Crystal record: Y4Au2InGa (R-3m)

Y4Au2InGa was derived from Y4Ag2InGa (R-3m) by replacing Ag by Au.

Structure relaxed by r2SCAN in the program VASP. Relaxed separately: PBEsol (VASP) and the machine-learned potential PET-OMat-S.

Computing times, on virtual CPUs of a shared Intel Xeon server
Method | k-points | One run
r2SCAN (VASP) | 9×9×9 | not given
r2SCAN (GPAW) | 9×9×9 | 13 min on 8 CPUs
PBEsol (VASP) | 9×9×9 | not given
SCAN (VASP) | 9×9×9 | not given
MS0 (VASP) | 9×9×9 | not given
PET-OMat-S | n/a | under 1 s on 1 CPU
One run is the wall time to compute the 8-atom cell from scratch, at fixed geometry with those k-points, plus any analysis of its bands, orbitals and charges, which differs between methods.

A machine-learned potential finds that this structure, once disturbed, distorts and gains at least 6 meV per atom. The density of states is a broadened average over interpolated bands, and can be 20% or more from the value at the Fermi level itself.

Trigonal, R-3m (No. 166, hexagonal axes), with a = 5.140 Å, c = 25.207 Å
Ga 3b (0, 0, 1/2)
Y 6c (0, 0, 0.1289), 6c (0, 0, 0.3796)
Au 6c (0, 0, 0.2576)
In 3a (0, 0, 0)

At 0 K, PET-OMat-S finds it unstable against strain.

Method | Formation energy (eV/atom) | Volume per atom (Å³) | Density of states at E_F (states/eV per atom)
r2SCAN | −0.784 | 24.03 | 0.53
PBEsol | −0.704 | 23.26 | 0.81
PET-OMat-S | −0.697 | 24.36 | n/a

It has no band gap in r2SCAN.